Relaxed structures: Pb4GeSn3

Biaxial strain was applied to Pb4GeSn3 in the (010) plane. Positive strain is tensile. Indices refer to the conventional cell of the ordered crystal (Amm2). The atoms and the rest of the lattice relaxed, so that the only stress is the imposed one.

Pb4GeSn3 (Amm2), relaxed in LDA (VASP):
{"group": "Amm2", "cell": {"a": 4.645, "b": 9.216, "c": 13.262}, "sites": [["Ge", "2b", 0.5, 0, 0.3779], ["Pb", "2a", 0, 0, 0.2618], ["Pb", "2a", 0, 0, 0.7526], ["Pb", "4d", 0, 0.2482, 0.1214], ["Sn", "2b", 0.5, 0, 0.8787], ["Sn", "4e", 0.5, 0.2399, 0.4931]]}

Pb4GeSn3 (Amm2), relaxed in r2SCAN+SOC (our DFT code):
{"group": "Amm2", "cell": {"a": 4.704, "b": 9.316, "c": 13.472}, "sites": [["Ge", "2b", 0.5, 0, 0.3783], ["Pb", "2a", 0, 0, 0.263], ["Pb", "2a", 0, 0, 0.7529], ["Pb", "4d", 0, 0.248, 0.1209], ["Sn", "2b", 0.5, 0, 0.8787], ["Sn", "4e", 0.5, 0.2395, 0.4927]]}

Pb4GeSn3 (Amm2), -0.8% biaxial strain in the (010) plane, relaxed in r2SCAN (our DFT code):
{"group": "Amm2", "cell": {"a": 4.664, "b": 9.38, "c": 13.35}, "sites": [["Ge", "2b", 0.5, 0, 0.3786], ["Pb", "2a", 0, 0, 0.2621], ["Pb", "2a", 0, 0, 0.7522], ["Pb", "4d", 0, 0.2482, 0.1216], ["Sn", "2b", 0.5, 0, 0.8793], ["Sn", "4e", 0.5, 0.2397, 0.4923]]}

Pb4GeSn3 (Amm2), -0.8% biaxial strain in the (010) plane, relaxed in PBEsol (our DFT code):
{"group": "Amm2", "cell": {"a": 4.641, "b": 9.35, "c": 13.283}, "sites": [["Ge", "2b", 0.5, 0, 0.3783], ["Pb", "2a", 0, 0, 0.2621], ["Pb", "2a", 0, 0, 0.7521], ["Pb", "4d", 0, 0.2479, 0.1217], ["Sn", "2b", 0.5, 0, 0.8797], ["Sn", "4e", 0.5, 0.2396, 0.4922]]}

Pb4GeSn3 (Amm2), -0.8% biaxial strain in the (010) plane, relaxed in LDA (VASP):
{"group": "Amm2", "cell": {"a": 4.608, "b": 9.28, "c": 13.158}, "sites": [["Ge", "2b", 0.5, 0, 0.3782], ["Pb", "2a", 0, 0, 0.2611], ["Pb", "2a", 0, 0, 0.7518], ["Pb", "4d", 0, 0.2482, 0.1222], ["Sn", "2b", 0.5, 0, 0.8796], ["Sn", "4e", 0.5, 0.2398, 0.4925]]}

Pb4GeSn3 (Amm2), -0.8% biaxial strain in the (010) plane, relaxed in r2SCAN+SOC (our DFT code):
{"group": "Amm2", "cell": {"a": 4.667, "b": 9.374, "c": 13.362}, "sites": [["Ge", "2b", 0.5, 0, 0.3785], ["Pb", "2a", 0, 0, 0.2623], ["Pb", "2a", 0, 0, 0.7522], ["Pb", "4d", 0, 0.248, 0.1216], ["Sn", "2b", 0.5, 0, 0.8795], ["Sn", "4e", 0.5, 0.2393, 0.4922]]}

Pb4GeSn3 (Amm2), -0.8% biaxial strain in the (010) plane, relaxed in HSE06 (our DFT code):
{"group": "Amm2", "cell": {"a": 4.667, "b": 9.362, "c": 13.304}, "sites": [["Ge", "2b", 0.5, 0, 0.3782], ["Pb", "2a", 0, 0, 0.2622], ["Pb", "2a", 0, 0, 0.7519], ["Pb", "4d", 0, 0.2478, 0.1217], ["Sn", "2b", 0.5, 0, 0.879], ["Sn", "4e", 0.5, 0.2399, 0.4927]]}

Pb4GeSn3 (Amm2), -1.6% biaxial strain in the (010) plane, relaxed in r2SCAN (our DFT code):
{"group": "Amm2", "cell": {"a": 4.627, "b": 9.437, "c": 13.243}, "sites": [["Ge", "2b", 0.5, 0, 0.3788], ["Pb", "2a", 0, 0, 0.2614], ["Pb", "2a", 0, 0, 0.7515], ["Pb", "4d", 0, 0.2482, 0.1223], ["Sn", "2b", 0.5, 0, 0.8801], ["Sn", "4e", 0.5, 0.2395, 0.4917]]}

Pb4GeSn3 (Amm2), -1.6% biaxial strain in the (010) plane, relaxed in PBEsol (our DFT code):
{"group": "Amm2", "cell": {"a": 4.604, "b": 9.419, "c": 13.176}, "sites": [["Ge", "2b", 0.5, 0, 0.3787], ["Pb", "2a", 0, 0, 0.2615], ["Pb", "2a", 0, 0, 0.7512], ["Pb", "4d", 0, 0.2477, 0.1226], ["Sn", "2b", 0.5, 0, 0.8806], ["Sn", "4e", 0.5, 0.2395, 0.4915]]}

Pb4GeSn3 (Amm2), -1.6% biaxial strain in the (010) plane, relaxed in LDA (VASP):
{"group": "Amm2", "cell": {"a": 4.57, "b": 9.351, "c": 13.052}, "sites": [["Ge", "2b", 0.5, 0, 0.3785], ["Pb", "2a", 0, 0, 0.2604], ["Pb", "2a", 0, 0, 0.751], ["Pb", "4d", 0, 0.2481, 0.123], ["Sn", "2b", 0.5, 0, 0.8807], ["Sn", "4e", 0.5, 0.2396, 0.4917]]}

Pb4GeSn3 (Amm2), -1.6% biaxial strain in the (010) plane, relaxed in r2SCAN+SOC (our DFT code):
{"group": "Amm2", "cell": {"a": 4.629, "b": 9.433, "c": 13.254}, "sites": [["Ge", "2b", 0.5, 0, 0.3787], ["Pb", "2a", 0, 0, 0.2616], ["Pb", "2a", 0, 0, 0.7516], ["Pb", "4d", 0, 0.2481, 0.1223], ["Sn", "2b", 0.5, 0, 0.8803], ["Sn", "4e", 0.5, 0.2392, 0.4916]]}

Pb4GeSn3 (Amm2), -1.6% biaxial strain in the (010) plane, relaxed in HSE06 (our DFT code):
{"group": "Amm2", "cell": {"a": 4.63, "b": 9.419, "c": 13.197}, "sites": [["Ge", "2b", 0.5, 0, 0.3784], ["Pb", "2a", 0, 0, 0.2615], ["Pb", "2a", 0, 0, 0.7512], ["Pb", "4d", 0, 0.2478, 0.1224], ["Sn", "2b", 0.5, 0, 0.8798], ["Sn", "4e", 0.5, 0.2397, 0.4921]]}

Pb4GeSn3 (Amm2), -2.4% biaxial strain in the (010) plane, relaxed in r2SCAN (our DFT code):
{"group": "Amm2", "cell": {"a": 4.589, "b": 9.504, "c": 13.135}, "sites": [["Ge", "2b", 0.5, 0, 0.3791], ["Pb", "2a", 0, 0, 0.2608], ["Pb", "2a", 0, 0, 0.7507], ["Pb", "4d", 0, 0.2482, 0.1231], ["Sn", "2b", 0.5, 0, 0.8811], ["Sn", "4e", 0.5, 0.2394, 0.491]]}

Pb4GeSn3 (Amm2), -2.4% biaxial strain in the (010) plane, relaxed in PBEsol (our DFT code):
{"group": "Amm2", "cell": {"a": 4.567, "b": 9.491, "c": 13.069}, "sites": [["Ge", "2b", 0.5, 0, 0.3791], ["Pb", "2a", 0, 0, 0.2607], ["Pb", "2a", 0, 0, 0.7504], ["Pb", "4d", 0, 0.2477, 0.1234], ["Sn", "2b", 0.5, 0, 0.8817], ["Sn", "4e", 0.5, 0.2393, 0.4906]]}

Pb4GeSn3 (Amm2), -2.4% biaxial strain in the (010) plane, relaxed in LDA (VASP):
{"group": "Amm2", "cell": {"a": 4.533, "b": 9.421, "c": 12.945}, "sites": [["Ge", "2b", 0.5, 0, 0.3789], ["Pb", "2a", 0, 0, 0.2597], ["Pb", "2a", 0, 0, 0.7503], ["Pb", "4d", 0, 0.2481, 0.1238], ["Sn", "2b", 0.5, 0, 0.8818], ["Sn", "4e", 0.5, 0.2394, 0.4909]]}

Pb4GeSn3 (Amm2), -2.4% biaxial strain in the (010) plane, relaxed in r2SCAN+SOC (our DFT code):
{"group": "Amm2", "cell": {"a": 4.591, "b": 9.497, "c": 13.146}, "sites": [["Ge", "2b", 0.5, 0, 0.3789], ["Pb", "2a", 0, 0, 0.2609], ["Pb", "2a", 0, 0, 0.7509], ["Pb", "4d", 0, 0.2481, 0.123], ["Sn", "2b", 0.5, 0, 0.8812], ["Sn", "4e", 0.5, 0.239, 0.491]]}

Pb4GeSn3 (Amm2), -2.4% biaxial strain in the (010) plane, relaxed in HSE06 (our DFT code):
{"group": "Amm2", "cell": {"a": 4.592, "b": 9.481, "c": 13.09}, "sites": [["Ge", "2b", 0.5, 0, 0.3787], ["Pb", "2a", 0, 0, 0.2608], ["Pb", "2a", 0, 0, 0.7505], ["Pb", "4d", 0, 0.2478, 0.1232], ["Sn", "2b", 0.5, 0, 0.8808], ["Sn", "4e", 0.5, 0.2395, 0.4914]]}

Pb4GeSn3 (Amm2), -2.4% biaxial strain in the (010) plane, other dimensions held, relaxed in r2SCAN (our DFT code):
{"group": "Amm2", "cell": {"a": 4.589, "b": 9.328, "c": 13.135}, "sites": [["Ge", "2b", 0.5, 0, 0.3786], ["Pb", "2a", 0, 0, 0.2618], ["Pb", "2a", 0, 0, 0.7514], ["Pb", "4d", 0, 0.2477, 0.1222], ["Sn", "2b", 0.5, 0, 0.88], ["Sn", "4e", 0.5, 0.2395, 0.4918]]}

Pb4GeSn3 (Amm2), -2.4% biaxial strain in the (010) plane, other dimensions held, relaxed in PBEsol (our DFT code):
{"group": "Amm2", "cell": {"a": 4.567, "b": 9.286, "c": 13.069}, "sites": [["Ge", "2b", 0.5, 0, 0.3791], ["Pb", "2a", 0, 0, 0.2625], ["Pb", "2a", 0, 0, 0.7506], ["Pb", "4d", 0, 0.2466, 0.1223], ["Sn", "2b", 0.5, 0, 0.8796], ["Sn", "4e", 0.5, 0.2401, 0.4918]]}

Pb4GeSn3 (Amm2), -2.4% biaxial strain in the (010) plane, other dimensions held, relaxed in LDA (VASP):
{"group": "Amm2", "cell": {"a": 4.533, "b": 9.216, "c": 12.945}, "sites": [["Ge", "2b", 0.5, 0, 0.3782], ["Pb", "2a", 0, 0, 0.2608], ["Pb", "2a", 0, 0, 0.7512], ["Pb", "4d", 0, 0.2477, 0.1227], ["Sn", "2b", 0.5, 0, 0.8804], ["Sn", "4e", 0.5, 0.2395, 0.492]]}

Pb4GeSn3 (Amm2), -2.4% biaxial strain in the (010) plane, other dimensions held, relaxed in r2SCAN+SOC (our DFT code):
{"group": "Amm2", "cell": {"a": 4.591, "b": 9.318, "c": 13.146}, "sites": [["Ge", "2b", 0.5, 0, 0.3785], ["Pb", "2a", 0, 0, 0.2619], ["Pb", "2a", 0, 0, 0.7515], ["Pb", "4d", 0, 0.2476, 0.1222], ["Sn", "2b", 0.5, 0, 0.8801], ["Sn", "4e", 0.5, 0.2392, 0.4918]]}

Pb4GeSn3 (Amm2), -2.4% biaxial strain in the (010) plane, other dimensions held, relaxed in HSE06 (our DFT code):
{"group": "Amm2", "cell": {"a": 4.592, "b": 9.306, "c": 13.09}, "sites": [["Ge", "2b", 0.5, 0, 0.3782], ["Pb", "2a", 0, 0, 0.2619], ["Pb", "2a", 0, 0, 0.7512], ["Pb", "4d", 0, 0.2474, 0.1223], ["Sn", "2b", 0.5, 0, 0.8797], ["Sn", "4e", 0.5, 0.2397, 0.4922]]}
